Relaxed structures: In5P4Sb

Biaxial strain was applied to In5P4Sb in the (001) plane. Positive strain is tensile. The atoms and the rest of the lattice relaxed, so that the only stress is the imposed one.

In5P4Sb (I-4m2), relaxed in BEEF-vdW (VASP):
{"group": "I-4m2", "cell": {"a": 4.33, "c": 30.588}, "sites": [["In", "2a", 0, 0, 0], ["In", "4e", 0, 0, 0.1912], ["In", "4e", 0, 0, 0.4047], ["P", "4f", 0, 0.5, 0.1432], ["P", "4f", 0, 0.5, 0.5477], ["Sb", "2d", 0, 0.5, 0.75]]}

In5P4Sb (I-4m2), -1% biaxial strain in the (001) plane, relaxed in r2SCAN (our DFT code):
{"group": "I-4m2", "cell": {"a": 4.228, "c": 30.449}, "sites": [["In", "2a", 0, 0, 0], ["In", "4e", 0, 0, 0.1916], ["In", "4e", 0, 0, 0.4044], ["P", "4f", 0, 0.5, 0.1436], ["P", "4f", 0, 0.5, 0.5478], ["Sb", "2d", 0, 0.5, 0.75]]}

In5P4Sb (I-4m2), -1% biaxial strain in the (001) plane, relaxed in PBEsol (our DFT code):
{"group": "I-4m2", "cell": {"a": 4.208, "c": 30.298}, "sites": [["In", "2a", 0, 0, 0], ["In", "4e", 0, 0, 0.1915], ["In", "4e", 0, 0, 0.4044], ["P", "4f", 0, 0.5, 0.1436], ["P", "4f", 0, 0.5, 0.5478], ["Sb", "2d", 0, 0.5, 0.75]]}

In5P4Sb (I-4m2), -1% biaxial strain in the (001) plane, relaxed in BEEF-vdW (VASP):
{"group": "I-4m2", "cell": {"a": 4.287, "c": 30.905}, "sites": [["In", "2a", 0, 0, 0], ["In", "4e", 0, 0, 0.1913], ["In", "4e", 0, 0, 0.4046], ["P", "4f", 0, 0.5, 0.1433], ["P", "4f", 0, 0.5, 0.5477], ["Sb", "2d", 0, 0.5, 0.75]]}

In5P4Sb (I-4m2), -2% biaxial strain in the (001) plane, relaxed in r2SCAN (our DFT code):
{"group": "I-4m2", "cell": {"a": 4.186, "c": 30.771}, "sites": [["In", "2a", 0, 0, 0], ["In", "4e", 0, 0, 0.1917], ["In", "4e", 0, 0, 0.4043], ["P", "4f", 0, 0.5, 0.1437], ["P", "4f", 0, 0.5, 0.5479], ["Sb", "2d", 0, 0.5, 0.75]]}

In5P4Sb (I-4m2), -2% biaxial strain in the (001) plane, relaxed in PBEsol (our DFT code):
{"group": "I-4m2", "cell": {"a": 4.165, "c": 30.63}, "sites": [["In", "2a", 0, 0, 0], ["In", "4e", 0, 0, 0.1916], ["In", "4e", 0, 0, 0.4043], ["P", "4f", 0, 0.5, 0.1437], ["P", "4f", 0, 0.5, 0.5479], ["Sb", "2d", 0, 0.5, 0.75]]}

In5P4Sb (I-4m2), -2% biaxial strain in the (001) plane, relaxed in BEEF-vdW (VASP):
{"group": "I-4m2", "cell": {"a": 4.244, "c": 31.221}, "sites": [["In", "2a", 0, 0, 0], ["In", "4e", 0, 0, 0.1913], ["In", "4e", 0, 0, 0.4046], ["P", "4f", 0, 0.5, 0.1434], ["P", "4f", 0, 0.5, 0.5477], ["Sb", "2d", 0, 0.5, 0.75]]}

In5P4Sb (I-4m2), -3% biaxial strain in the (001) plane, relaxed in r2SCAN (our DFT code):
{"group": "I-4m2", "cell": {"a": 4.143, "c": 31.088}, "sites": [["In", "2a", 0, 0, 0], ["In", "4e", 0, 0, 0.1918], ["In", "4e", 0, 0, 0.4042], ["P", "4f", 0, 0.5, 0.1438], ["P", "4f", 0, 0.5, 0.5479], ["Sb", "2d", 0, 0.5, 0.75]]}

In5P4Sb (I-4m2), -3% biaxial strain in the (001) plane, relaxed in PBEsol (our DFT code):
{"group": "I-4m2", "cell": {"a": 4.123, "c": 30.959}, "sites": [["In", "2a", 0, 0, 0], ["In", "4e", 0, 0, 0.1917], ["In", "4e", 0, 0, 0.4042], ["P", "4f", 0, 0.5, 0.1438], ["P", "4f", 0, 0.5, 0.5479], ["Sb", "2d", 0, 0.5, 0.75]]}

In5P4Sb (I-4m2), -3% biaxial strain in the (001) plane, relaxed in BEEF-vdW (VASP):
{"group": "I-4m2", "cell": {"a": 4.201, "c": 31.532}, "sites": [["In", "2a", 0, 0, 0], ["In", "4e", 0, 0, 0.1914], ["In", "4e", 0, 0, 0.4045], ["P", "4f", 0, 0.5, 0.1434], ["P", "4f", 0, 0.5, 0.5478], ["Sb", "2d", 0, 0.5, 0.75]]}

In5P4Sb (I-4m2), -3% biaxial strain in the (001) plane, relaxed in LDA (SIESTA):
{"group": "I-4m2", "cell": {"a": 4.102, "c": 30.772}, "sites": [["In", "2a", 0, 0, 0], ["In", "4e", 0, 0, 0.192], ["In", "4e", 0, 0, 0.4041], ["P", "4f", 0, 0.5, 0.144], ["P", "4f", 0, 0.5, 0.548], ["Sb", "2d", 0, 0.5, 0.75]]}

In5P4Sb (I-4m2), -3% biaxial strain in the (001) plane, other dimensions held, relaxed in r2SCAN (our DFT code):
{"group": "I-4m2", "cell": {"a": 4.143, "c": 30.122}, "sites": [["In", "2a", 0, 0, 0], ["In", "4e", 0, 0, 0.1915], ["In", "4e", 0, 0, 0.4043], ["P", "4f", 0, 0.5, 0.1436], ["P", "4f", 0, 0.5, 0.5478], ["Sb", "2d", 0, 0.5, 0.75]]}

In5P4Sb (I-4m2), -3% biaxial strain in the (001) plane, other dimensions held, relaxed in PBEsol (our DFT code):
{"group": "I-4m2", "cell": {"a": 4.123, "c": 29.962}, "sites": [["In", "2a", 0, 0, 0], ["In", "4e", 0, 0, 0.1915], ["In", "4e", 0, 0, 0.4044], ["P", "4f", 0, 0.5, 0.1436], ["P", "4f", 0, 0.5, 0.5478], ["Sb", "2d", 0, 0.5, 0.75]]}

In5P4Sb (I-4m2), -3% biaxial strain in the (001) plane, other dimensions held, relaxed in BEEF-vdW (VASP):
{"group": "I-4m2", "cell": {"a": 4.201, "c": 30.588}, "sites": [["In", "2a", 0, 0, 0], ["In", "4e", 0, 0, 0.1913], ["In", "4e", 0, 0, 0.4045], ["P", "4f", 0, 0.5, 0.1434], ["P", "4f", 0, 0.5, 0.5477], ["Sb", "2d", 0, 0.5, 0.75]]}
